Computed properties of MgCd4Zn3S8 (Cm)

The starting structure is that of ZnS (P6_3mc), with 1/2 of the Zn replaced by Cd and 1/8 of the Zn replaced by Mg in one ordered arrangement.

Method
The geometry is from r2SCAN (our DFT code, 500 eV cutoff) under symmetry constraints. Values from PBEsol (our DFT code) and the machine-learned potential SevenNet-l3i5 follow a separate relaxation.

Computing times, on virtual CPUs of a shared Intel Xeon server
Method | k-points | One run
r2SCAN (our DFT code) | 6×4×6 | 2.8 min on 4 CPUs
r2SCAN (VASP) | 6×4×6 | not given
PBEsol (our DFT code) | 6×4×6 | 2.8 min on 2 CPUs
r2SCAN+D3(BJ)-ATM (our DFT code) | 6×4×6 | 4.6 min on 1 CPU
PBE0 (our DFT code) | 3×2×3 | 2.5 min on 2 CPUs
HSE06 (our DFT code) | 3×2×3 | 2.8 min on 2 CPUs
HSE06 (VASP) | 3×2×3 | not given
SevenNet-l3i5 | n/a | under 1 s on 1 CPU
One run is the wall time to compute the 16-atom cell from scratch, at fixed geometry with those k-points, plus any analysis of its bands, orbitals and charges, which differs between methods. Semilocal runs correct the energies, forces and stresses of PBE0 (our DFT code), HSE06 (our DFT code) and HSE06 (VASP) for a coarse k-mesh, and a single run's time leaves them out.

The formation energy's elemental references include the S8 molecule.

Structure
data_MgCd4Zn3S8
_symmetry_space_group_name_H-M 'Cm'
_symmetry_Int_Tables_number 8
_cell_length_a 27.187
_cell_length_b 3.994
_cell_length_c 6.934
_cell_angle_alpha 90
_cell_angle_beta 104.74
_cell_angle_gamma 90
loop_
_atom_site_label
_atom_site_fract_x
_atom_site_fract_y
_atom_site_fract_z
Mg1 0.9993 0 0.0051
S1 0.0292 0 0.7042
S2 0.2759 0 0.6095
S3 0.663 0 0.6661
S4 0.9063 0 0.9266
S5 0.5327 0 0.1915
S6 0.7813 0 0.1122
S7 0.1653 0 0.1616
S8 0.3989 0 0.3818
Zn1 0.7515 0 0.7537
Zn2 0.8707 0 0.2011
Zn3 0.2539 0 0.2503
Cd1 0.1253 0 0.793
Cd2 0.3721 0 0.7085
Cd3 0.6292 0 0.2955
Cd4 0.4953 0 0.4891

Properties
Formation energy (eV/atom): r2SCAN gives −0.972, PBEsol gives −0.790, SevenNet-l3i5 gives −0.784
Bulk modulus (GPa): PBEsol gives 65, SevenNet-l3i5 gives 58
Shear modulus (GPa): PBEsol gives 22, SevenNet-l3i5 gives 19

Stability
At 0 K, PBEsol finds no imaginary vibration at the zone centre.